Relaxed structures: CsO4Cl

In CsO4Cl, every Cs atom was replaced by K or Rb. Each began in the structure of CsO4Cl, and the atoms and the lattice relaxed within its symmetry.

KO4Cl (F-43m), unstable to distortion according to a learned potential, relaxed in PBE (VASP):
{"group": "F-43m", "cell": {"a": 7.631}, "sites": [["Cl", "4c", 0.25, 0.25, 0.25], ["K", "4d", 0.25, 0.25, 0.75], ["O", "16e", 0.1391, 0.1391, 0.1391]]}

RbO4Cl (F-43m), unstable to distortion according to a learned potential, relaxed in PBE (VASP):
{"group": "F-43m", "cell": {"a": 7.803}, "sites": [["Cl", "4c", 0.25, 0.25, 0.25], ["O", "16e", 0.1415, 0.1415, 0.1415], ["Rb", "4d", 0.25, 0.25, 0.75]]}

RbO4Cl (F-43m), held on the lattice of CsO4Cl, relaxed in PBE (VASP):
{"group": "F-43m", "cell": {"a": 8.083}, "sites": [["Cl", "4d", 0.25, 0.25, 0.75], ["O", "16e", 0.1451, 0.1451, 0.8549], ["Rb", "4c", 0.25, 0.25, 0.25]]}
